Computed properties of SrHgSn2 (Cmcm)

This crystal was derived from SrAuSn2 (Cmcm) by replacing Au by Hg.

Method
r2SCAN: meta-GGA DFT (VASP), gave the structure
PBEsol: plane-wave DFT (VASP), relaxed for itself
PET-MAD-S 1.6: machine-learned potential, relaxed for itself

Computing times, on virtual CPUs of a shared AMD EPYC server
Method | k-points | One run
r2SCAN (VASP) | 9×9×9 | not given
r2SCAN (GPAW) | 9×9×9 | 18 min on 8 CPUs
PBEsol (VASP) | 9×9×9 | not given
SCAN (VASP) | 9×9×9 | not given
MS-PBEl (VASP) | 9×9×9 | not given
PET-MAD-S 1.6 | n/a | under 1 s on 1 CPU
One run is the wall time to compute the 8-atom cell from scratch, at fixed geometry with those k-points, plus any analysis of its bands, orbitals and charges, which differs between methods.

A machine-learned potential finds that this structure, once disturbed, distorts and gains at least 34 meV per atom. The density of states is a broadened average over interpolated bands, and can be 20% or more from the value at the Fermi level itself.

Structure
The crystal is orthorhombic (Cmcm). Its primitive cell in POSCAR format:
SrHgSn2
1.0
4.6642 0 0
0 0 5.1814
2.3321 -9.9667 0
Sr Sn Hg
2 4 2
Direct
0.1031 0.75 0.7937
0.8969 0.25 0.2063
0.4706 0.75 0.0588
0.5294 0.25 0.9412
0.7442 0.75 0.5117
0.2558 0.25 0.4883
0.3323 0.75 0.3354
0.6677 0.25 0.6646

Properties
Property | r2SCAN | PBEsol | PET-MAD-S 1.6
Formation energy (eV/atom) | −0.395 | −0.430 | −0.392
Volume per atom (Å³) | 30.11 | 29.17 | 29.93
Density of states at E_F (states/eV per atom) | 0.31 | 0.33 | n/a

It has no band gap in r2SCAN.

Stability
At 0 K, PET-MAD-S 1.6 finds it unstable, with imaginary vibration at the zone centre (down to 33i cm⁻¹).